Relaxed structures: Mg2SnSiN4

One point defect at a time was put into Mg2SnSiN4: Si vacancy; Mg-on-Si antisite. The perfect cell has 32 atoms. Its lattice was held, and the atoms relaxed.

Mg2SnSiN4 (C2), relaxed in PBEsol (VASP):
{"group": "C2", "cell": {"a": 10.05, "b": 4.714, "c": 9.311, "beta": 117.87}, "sites": [["Mg", "4c", 0.116, 0.875, 0.4354], ["Mg", "4c", 0.1341, 0.8735, 0.9404], ["N", "2a", 0, 0.6207, 0], ["N", "2b", 0, 0.5658, 0.5], ["N", "4c", 0.0209, 0.155, 0.7467], ["N", "4c", 0.2341, 0.5978, 0.8421], ["N", "4c", 0.2355, 0.1574, 0.6237], ["Si", "4c", 0.1226, 0.3721, 0.6777], ["Sn", "4c", 0.1279, 0.3759, 0.1994]]}

A neutral Mg-on-Si antisite in Mg2SnSiN4 (C2), 32-atom cell, spin-polarized, relaxed in PBEsol (VASP):
32
Lattice="-5.0219 -2.357 -0.1822 -0.3742 2.357 -8.2504 5.0219 -7.0711 0.1822" pbc="T T T"
N -0.348 -4.424 -8.243
Mg -1.808 -2.959 -7.8
Mg 3.178 -5.283 -7.604
N 1.592 -1.763 -7.243
N 1.431 -6.314 -7.149
Si 0.037 -5.328 -6.761
Mg 0.022 -0.569 -6.807
N -1.526 -1.749 -6.192
N 3.742 -4.02 -6.055
Sn -3.098 -0.537 -5.81
Sn 1.979 -2.985 -5.689
N 0.379 -4.269 -5.396
N 0.402 0.558 -5.179
Mg -1.124 -3.016 -4.675
Mg 3.95 -5.258 -4.395
N -2.716 -4.209 -4.195
N 2.334 -6.425 -4.002
Mg 0.683 -5.292 -3.593
Mg 0.718 -0.616 -3.552
N -0.795 -1.916 -2.94
N -0.748 -6.582 -2.799
Sn -2.325 -0.578 -2.592
Sn -2.357 -5.319 -2.524
N -4.055 -1.607 -2.16
N 0.918 -3.992 -1.996
Si -0.387 -7.676 -1.469
Si -0.424 -2.941 -1.549
N -1.78 -3.963 -1.095
N 3.249 -6.335 -0.935
Mg -3.51 -2.911 -0.652
Mg 1.473 -5.349 -0.52
N -0.051 -1.868 -0.255
